Relaxed structures: Ga3AlN4

In Ga3AlN4, every Ga atom was replaced by B, Sc or In. Each began in the structure of Ga3AlN4, and the atoms and the lattice relaxed within its symmetry.

In3AlN4 (P3m1), held on the lattice of Ga3AlN4, relaxed in PBEsol (VASP):
{"group": "P3m1", "cell": {"a": 3.164, "c": 10.28}, "sites": [["Al", "1a", 0, 0, 0.7476], ["In", "1a", 0, 0, 0.2508], ["In", "1c", "2/3", "1/3", 0.5149], ["In", "1c", "2/3", "1/3", 0.9877], ["N", "1a", 0, 0, 0.4425], ["N", "1a", 0, 0, 0.9167], ["N", "1c", "2/3", "1/3", 0.1795], ["N", "1c", "2/3", "1/3", 0.7103]]}
